Computed properties of GeSeS (I212121)

GeSeS was derived from GeSe2 (I-42d) by replacing 50% of the Se by S in an ordered pattern.

The geometry is from PBEsol (VASP, 500 eV cutoff) under symmetry constraints. Single-point runs followed with the hybrid PBE0 (PySCF) and r2SCAN+D3(BJ) (VASP). Values from the machine-learned potential PET-OMat-S follow a separate relaxation.

Computing times, on virtual CPUs of a shared server
Method | k-points | One run
PBEsol (VASP) | 6×6×6 | not given
r2SCAN+D3(BJ) (VASP) | 6×6×6 | not given
PBE0 (PySCF) | 3×3×3 | 20 min on 1 CPU
PET-OMat-S | n/a | under 1 s on 1 CPU
One run is the wall time to compute the 6-atom cell from scratch, at fixed geometry with those k-points, plus any analysis of its bands, orbitals and charges, which differs between methods.

The PBE0 k-mesh misses a band edge, which was reached by a step of 0.35 eV along the PBEsol bands. The formation energy's elemental references include the S8 molecule.

The crystal is orthorhombic (I212121). Its primitive cell in extended XYZ format, in Å:
6
Lattice="-2.8982 4.6589 -2.7929 2.8982 4.6589 2.7929 2.8982 -4.6589 -2.7929" pbc="T T T"
Ge 0 2.306 -2.793
Ge 0 0.023 0
Se 1.449 3.494 -1.346
Se 1.449 -1.165 -1.446
S 1.571 5.824 1.396
S 1.327 1.165 -4.189

Ge has 2 S at 2.24 and 2 Se at 2.37 Å.

Band gap (eV): PBEsol gives 1.60, PBE0 gives 3.27, r2SCAN+D3(BJ) gives 2.00
Formation energy (eV/atom): PBEsol gives −0.276, PET-OMat-S gives −0.288
Volume per atom (Å³): PBEsol gives 25.14, PET-OMat-S gives 27.75
Bulk modulus (GPa): PET-OMat-S gives 16
Harmonic-mean electron mass (m_e): PBEsol gives 0.506, r2SCAN+D3(BJ) gives 0.518

In PBEsol the gap is indirect; the valence edge is mainly Se p and S p; the conduction edge is mainly Se p and Ge s.

At 0 K, PET-OMat-S finds no imaginary vibration in a supercell of 48 atoms. Its PBEsol energy of mixing from GeSe2 and GeS2 in the I-42d structure is +4 meV/atom.